Relaxed structures: NiAsS

One point defect at a time was put into NiAsS: S-on-As antisite; Ni-on-As antisite. The perfect cell has 24 atoms. Its lattice was held, and the atoms relaxed.

NiAsS (P213), relaxed in r2SCAN:
{"group": "P2_13", "cell": {"a": 5.674}, "sites": [["As", "4a", 0.131, 0.869, 0.369], ["Ni", "4a", 0.2449, 0.7449, 0.7551], ["S", "4a", 0.135, 0.365, 0.635]]}

NiAsS (P213), relaxed in r2SCAN+rVV10:
{"group": "P2_13", "cell": {"a": 5.652}, "sites": [["As", "4a", 0.1304, 0.8696, 0.3696], ["Ni", "4a", 0.2445, 0.7445, 0.7555], ["S", "4a", 0.1346, 0.3654, 0.6346]]}

A neutral S-on-As antisite in NiAsS (P213), 24-atom cell, relaxed in r2SCAN:
{"group": "R3", "cell": {"a": 8.024, "c": 19.655}, "sites": [["As", "3a", 0, 0, 0.1835], ["As", "9b", 0.0078, 0.2533, 0.439], ["As", "9b", 0.0091, 0.2536, 0.9384], ["Ni", "3a", 0, 0, 0.3725], ["Ni", "3a", 0, 0, 0.8725], ["Ni", "9b", 0.0019, 0.5059, 0.3754], ["Ni", "9b", 0.1629, 0.8256, 0.2096], ["S", "3a", 0, 0, 0.0658], ["S", "3a", 0, 0, 0.5733], ["S", "3a", 0, 0, 0.681], ["S", "9b", 0.091, 0.6799, 0.9772], ["S", "9b", 0.091, 0.6807, 0.4775]]}

A neutral S-on-As antisite in NiAsS (P213), 24-atom cell, relaxed in PBEsol:
{"group": "R3", "cell": {"a": 7.931, "c": 19.428}, "sites": [["As", "3a", 0, 0, 0.185], ["As", "9b", 0.0035, 0.2512, 0.4383], ["As", "9b", 0.0043, 0.2514, 0.9379], ["Ni", "3a", 0, 0, 0.371], ["Ni", "3a", 0, 0, 0.8712], ["Ni", "9b", 0.0029, 0.5094, 0.3758], ["Ni", "9b", 0.1615, 0.8211, 0.2101], ["S", "3a", 0, 0, 0.0643], ["S", "3a", 0, 0, 0.5722], ["S", "3a", 0, 0, 0.6833], ["S", "9b", 0.0896, 0.6781, 0.4779], ["S", "9b", 0.0899, 0.6776, 0.9776]]}

A neutral S-on-As antisite in NiAsS (P213), 24-atom cell, relaxed in r2SCAN+rVV10:
{"group": "R3", "cell": {"a": 7.994, "c": 19.581}, "sites": [["As", "3a", 0, 0, 0.1838], ["As", "9b", 0.0071, 0.2529, 0.4388], ["As", "9b", 0.0083, 0.2532, 0.9383], ["Ni", "3a", 0, 0, 0.3723], ["Ni", "3a", 0, 0, 0.8723], ["Ni", "9b", 0.002, 0.5062, 0.3755], ["Ni", "9b", 0.1628, 0.825, 0.2097], ["S", "3a", 0, 0, 0.0656], ["S", "3a", 0, 0, 0.5731], ["S", "3a", 0, 0, 0.6813], ["S", "9b", 0.0907, 0.6794, 0.9773], ["S", "9b", 0.0907, 0.6802, 0.4776]]}

A neutral Ni-on-As antisite in NiAsS (P213), 24-atom cell, spin-polarized, relaxed in r2SCAN:
{"group": "R3", "cell": {"a": 8.024, "c": 19.655}, "sites": [["As", "3a", 0, 0, 0.1847], ["As", "9b", 0.0091, 0.255, 0.94], ["As", "9b", 0.0105, 0.2562, 0.4375], ["Ni", "3a", 0, 0, 0.3715], ["Ni", "3a", 0, 0, 0.6823], ["Ni", "3a", 0, 0, 0.8723], ["Ni", "9b", 0.1644, 0.8258, 0.2091], ["Ni", "9b", 0.1664, 0.8219, 0.7101], ["S", "3a", 0, 0, 0.0698], ["S", "3a", 0, 0, 0.57], ["S", "9b", 0.0849, 0.6774, 0.9777], ["S", "9b", 0.0922, 0.6787, 0.4754]]}

A neutral Ni-on-As antisite in NiAsS (P213), 24-atom cell, spin-polarized, relaxed in PBEsol:
{"group": "R3", "cell": {"a": 7.931, "c": 19.428}, "sites": [["As", "3a", 0, 0, 0.1862], ["As", "9b", 0.0051, 0.2526, 0.9386], ["As", "9b", 0.0051, 0.2527, 0.4371], ["Ni", "3a", 0, 0, 0.37], ["Ni", "3a", 0, 0, 0.6882], ["Ni", "3a", 0, 0, 0.8703], ["Ni", "9b", 0.1622, 0.8222, 0.2089], ["Ni", "9b", 0.1671, 0.8171, 0.7101], ["S", "3a", 0, 0, 0.0675], ["S", "3a", 0, 0, 0.5768], ["S", "9b", 0.0827, 0.6732, 0.9775], ["S", "9b", 0.0909, 0.6755, 0.4748]]}

A neutral Ni-on-As antisite in NiAsS (P213), 24-atom cell, spin-polarized, relaxed in r2SCAN+rVV10:
{"group": "R3", "cell": {"a": 7.994, "c": 19.581}, "sites": [["As", "3a", 0, 0, 0.1849], ["As", "9b", 0.0084, 0.2547, 0.9398], ["As", "9b", 0.0098, 0.2558, 0.4374], ["Ni", "3a", 0, 0, 0.3713], ["Ni", "3a", 0, 0, 0.6828], ["Ni", "3a", 0, 0, 0.8722], ["Ni", "9b", 0.1641, 0.8255, 0.209], ["Ni", "9b", 0.1662, 0.8215, 0.7101], ["S", "3a", 0, 0, 0.0695], ["S", "3a", 0, 0, 0.57], ["S", "9b", 0.0845, 0.6766, 0.9777], ["S", "9b", 0.092, 0.6781, 0.4755]]}
